Relaxed structures: LiGaSe2

In LiGaSe2, a fraction x of the Ga atoms was replaced by Al. Every composition used one cell of 16 atoms with 4 of these sites, and the atoms and the lattice relaxed.

LiGaSe2 (P-4m2), relaxed in HSE06 (our DFT code):
{"group": "P-4m2", "cell": {"a": 3.912, "c": 6.04}, "sites": [["Ga", "1c", 0.5, 0.5, 0.5], ["Li", "1a", 0, 0, 0], ["Se", "2g", 0, 0.5, 0.2614]]}

Li4AlGa3Se8 (I-4m2), relaxed in PBEsol (VASP):
{"group": "I-4m2", "cell": {"a": 7.774, "c": 12.03}, "sites": [["Al", "2c", 0, 0.5, 0.25], ["Ga", "2d", 0, 0.5, 0.75], ["Ga", "4e", 0, 0, 0.2493], ["Li", "8g", 0.2486, 0.2486, 0.5], ["Se", "8i", 0, 0.2504, 0.8708], ["Se", "8i", 0, 0.2512, 0.3692]]}

Li4AlGa3Se8 (I-4m2), relaxed in r2SCAN (our DFT code):
{"group": "I-4m2", "cell": {"a": 7.804, "c": 12.077}, "sites": [["Al", "2c", 0, 0.5, 0.25], ["Ga", "2d", 0, 0.5, 0.75], ["Ga", "4e", 0, 0, 0.2494], ["Li", "8g", 0.2485, 0.2485, 0.5], ["Se", "8i", 0, 0.2504, 0.8698], ["Se", "8i", 0, 0.2514, 0.368]]}

Li2AlGaSe4 (P-42m), relaxed in HSE06 (our DFT code):
{"group": "P-42m", "cell": {"a": 5.515, "c": 6.047}, "sites": [["Al", "1c", 0, 0, 0.5], ["Ga", "1b", 0.5, 0.5, 0.5], ["Li", "2e", 0, 0.5, 0], ["Se", "4n", 0.248, 0.248, 0.7368]]}

Li2AlGaSe4 (P-42m), relaxed in PBEsol (VASP):
{"group": "P-42m", "cell": {"a": 5.491, "c": 6.022}, "sites": [["Al", "1c", 0, 0, 0.5], ["Ga", "1b", 0.5, 0.5, 0.5], ["Li", "2e", 0, 0.5, 0], ["Se", "4n", 0.2484, 0.2484, 0.7392]]}

Li2AlGaSe4 (P-42m), relaxed in r2SCAN (our DFT code):
{"group": "P-42m", "cell": {"a": 5.512, "c": 6.042}, "sites": [["Al", "1c", 0, 0, 0.5], ["Ga", "1b", 0.5, 0.5, 0.5], ["Li", "2e", 0, 0.5, 0], ["Se", "4n", 0.2482, 0.2482, 0.7369]]}

Li4Al3GaSe8 (I-4m2), relaxed in PBEsol (VASP):
{"group": "I-4m2", "cell": {"a": 7.759, "c": 12.05}, "sites": [["Al", "2c", 0, 0.5, 0.25], ["Al", "4e", 0, 0, 0.2495], ["Ga", "2d", 0, 0.5, 0.75], ["Li", "8g", 0.2487, 0.2487, 0.5], ["Se", "8i", 0, 0.2487, 0.87], ["Se", "8i", 0, 0.2497, 0.3683]]}

Li4Al3GaSe8 (I-4m2), relaxed in r2SCAN (our DFT code):
{"group": "I-4m2", "cell": {"a": 7.79, "c": 12.082}, "sites": [["Al", "2c", 0, 0.5, 0.25], ["Al", "4e", 0, 0, 0.2496], ["Ga", "2d", 0, 0.5, 0.75], ["Li", "8g", 0.2487, 0.2487, 0.5], ["Se", "8i", 0, 0.2485, 0.8689], ["Se", "8i", 0, 0.2497, 0.3671]]}

LiAlSe2 (P-4m2), relaxed in HSE06 (our DFT code):
{"group": "P-4m2", "cell": {"a": 3.89, "c": 6.047}, "sites": [["Al", "1c", 0.5, 0.5, 0.5], ["Li", "1a", 0, 0, 0], ["Se", "2g", 0, 0.5, 0.2651]]}

LiAlSe2 (P-4m2), relaxed in PBEsol (VASP):
{"group": "P-4m2", "cell": {"a": 3.876, "c": 6.028}, "sites": [["Al", "1c", 0.5, 0.5, 0.5], ["Li", "1a", 0, 0, 0], ["Se", "2g", 0, 0.5, 0.2626]]}
